Tetragonal Cu4NpO5 from first principles

Cu4NpO5 was derived from Li4NpO5 (I4/m) by replacing Li by Cu.

Method
PBEsol: plane-wave DFT (our DFT code), gave the structure

Computing times, on virtual CPUs of a shared AMD EPYC server
Method | k-points | One run
PBEsol (our DFT code) | 8×8×8 | 3 min on 1 CPU
ωB97X (VASP) | 4×4×4 | not given
One run is the wall time to compute the 10-atom cell from scratch, at fixed geometry with those k-points, plus any analysis of its bands, orbitals and charges, which differs between methods.

A machine-learned potential finds that this structure, once disturbed, distorts and gains at least 90 meV per atom. PBEsol often misses the gap of magnetic compounds like this one. In compounds of U, Np and Pu the orbital moment opposes the spin and is usually the larger, so a spin moment doesn't compare with a measured moment. Spin-orbit coupling is strong in a 5f shell, and a method leaves it out unless its name or settings say otherwise. PBEsol: Without a Hubbard U, the 5f levels lie too near the Fermi level, and PBEsol's volumes for magnetic 5f compounds are typically 4 to 5% below the measured ones. Bulk Cu4NpO5 was computed with parallel spins. At its relaxed geometry under PBEsol, the lower of two antiparallel starts ends about 20 meV per magnetic atom higher, and no other order was tried.

Properties
Method | Formation energy (eV/atom) | Spin moment per atom (μB) | Volume per atom (Å³) | Bulk modulus (GPa)
PBEsol | −1.097 | 0.10 | 10.47 | 158

r2SCAN in our DFT code has no result, as it didn't converge within the allowed steps. The hybrid HSE06 in our DFT code has no result, as its electronic state failed the program's own checks.

Stability
At 0 K, PBEsol finds it unstable, with imaginary vibration at the zone centre (down to 27i cm⁻¹).

Structure
The crystal is tetragonal (I4/m). Its primitive cell in POSCAR format:
Cu4NpO5
1.0
-3.3765 3.3765 2.297
3.3765 -3.3765 2.297
3.3765 3.3765 -2.297
Cu O Np
4 5 1
Direct
0.4159 0.815 0.231
0.185 0.4159 0.6009
0.815 0.5841 0.3991
0.5841 0.185 0.769
0.5 0.5 0
0.2887 0.1233 0.412
0.1233 0.7113 0.8347
0.7113 0.8767 0.588
0.8767 0.2887 0.1653
0 0 0